NiPt2Te6 (R-3)

This crystal was modelled from PtTe2 (P-3m1) by replacing 33.3% of the Pt by Ni in an ordered pattern.

Method
The geometry is from PBEsol (VASP, 450 eV cutoff) under symmetry constraints. Values from the machine-learned potential PET-OMAD-S follow a separate relaxation.

Computing times, on virtual CPUs of a shared Intel Xeon server
Method | k-points | One run
PBEsol (VASP) | 6×6×6 | not given
r2SCAN (VASP) | 6×6×6 | not given
rMS-RPBEl (VASP) | 6×6×6 | not given
HSE06 (VASP) | 6×6×6 | not given
HSE12 (VASP) | 6×6×6 | not given
PET-OMAD-S | n/a | under 1 s on 1 CPU
PBEsol+DMFT (w2dynamics) | 6×6×6 | 10 min on 8 CPUs
One run is the wall time to compute the 9-atom cell from scratch, at fixed geometry with those k-points, plus any analysis of its bands, orbitals and charges, which differs between methods. HSE06 (VASP) takes its exact exchange from every second k-point along each axis. HSE12 (VASP) takes its exact exchange from every second k-point along each axis. DMFT's k-points and times are for primitive cells, which can have fewer atoms, and one run covers its bands and all the iterations of its loop.

The properties listed below are for a state with no moment on Ni. The thermal expansion is from quasi-harmonic theory to first order, for the perfect crystal. Against 85 measured crystals, PBEsol's mean coefficient was typically 8% off in insulators and 12% in metals, mostly too low, and one time in ten a quarter off or more. The phonons were computed in supercells, with k-meshes of their own and a smearing of 0.3 eV. The learned potential's expansion is only a rough guide: typically 10% off PBEsol's, and at times a third or more. A metal's electrons add a small part, which the learned potential leaves out. The heat capacity is that of harmonic phonons and any free electrons at the static lattice, with the work of expansion. Against 97 measured crystals, PBEsol's heat capacity was typically 1.5% off, and one time in ten 5% or more.

Structure
The crystal is trigonal (R-3). Its primitive cell in POSCAR format:
NiPt2Te6
1.0
-1.9871 -3.4418 5.1492
3.9742 0 5.1492
-1.9871 3.4418 5.1492
Te Ni Pt
6 1 2
Direct
0.763 0.0886 0.4069
0.0886 0.4069 0.763
0.4069 0.763 0.0886
0.9114 0.5931 0.237
0.237 0.9114 0.5931
0.5931 0.237 0.9114
0 0 0
0.3324 0.3324 0.3324
0.6676 0.6676 0.6676

Stability
At 0 K, PBEsol finds no imaginary vibration at the zone centre. Its PBEsol energy of mixing from PtTe2 and NiTe2 in the P-3m1 structure is +6 meV/atom.

Properties
Formation energy (eV/atom): PBEsol gives −0.360
Volume per atom (Å³): PBEsol gives 23.48, PET-OMAD-S gives 23.49
Mean linear thermal expansion coefficient at 300 K (10⁻⁶/K): PBEsol gives 10.8, PET-OMAD-S gives 6.5
Heat capacity at constant pressure at 300 K (J/(K·mol of atoms)): PBEsol gives 24.7, PET-OMAD-S gives 24.2

It has no band gap in PBEsol, and the states at the Fermi level are mainly Te p and Ni d. It has none in HSE06 or HSE12 either. Dynamical mean-field theory (PBEsol+DMFT in w2dynamics; U = 8.5 eV and J = 0.93 eV on Ni d; a static U of 2 eV on Te p) describes the paramagnet at 600 K. Such results depend on U and J, and some true Mott insulators stay metals. The paramagnet is a Fermi liquid. It has a mass enhancement of 1.1 and no large unscreened d moment.